Relaxed structures: GaAlB2N4

In GaAlB2N4, every Ga atom was replaced by Sc or In. Each began in the structure of GaAlB2N4, and the atoms and the lattice relaxed within its symmetry.

GaAlB2N4 (P3m1), relaxed in PBEsol (VASP):
{"group": "P3m1", "cell": {"a": 2.862, "c": 9.453}, "sites": [["Al", "1b", "1/3", "2/3", 0.9996], ["B", "1c", "2/3", "1/3", 0.2548], ["B", "1c", "2/3", "1/3", 0.7617], ["Ga", "1b", "1/3", "2/3", 0.5022], ["N", "1b", "1/3", "2/3", 0.1989], ["N", "1b", "1/3", "2/3", 0.7065], ["N", "1c", "2/3", "1/3", 0.4145], ["N", "1c", "2/3", "1/3", 0.9218]]}

InAlB2N4 (P3m1), unstable to distortion according to a learned potential, relaxed in PBEsol (VASP):
{"group": "P3m1", "cell": {"a": 2.938, "c": 9.885}, "sites": [["Al", "1b", "1/3", "2/3", 0.0006], ["B", "1c", "2/3", "1/3", 0.2442], ["B", "1c", "2/3", "1/3", 0.7755], ["In", "1b", "1/3", "2/3", 0.5067], ["N", "1b", "1/3", "2/3", 0.1895], ["N", "1b", "1/3", "2/3", 0.7231], ["N", "1c", "2/3", "1/3", 0.3933], ["N", "1c", "2/3", "1/3", 0.9272]]}

ScAlB2N4 (P3m1), held on the lattice of GaAlB2N4, relaxed in PBEsol (VASP):
{"group": "P3m1", "cell": {"a": 2.862, "c": 9.453}, "sites": [["Al", "1b", "1/3", "2/3", 0.9983], ["B", "1c", "2/3", "1/3", 0.2442], ["B", "1c", "2/3", "1/3", 0.7706], ["N", "1b", "1/3", "2/3", 0.1938], ["N", "1b", "1/3", "2/3", 0.7207], ["N", "1c", "2/3", "1/3", 0.3998], ["N", "1c", "2/3", "1/3", 0.929], ["Sc", "1b", "1/3", "2/3", 0.5035]]}
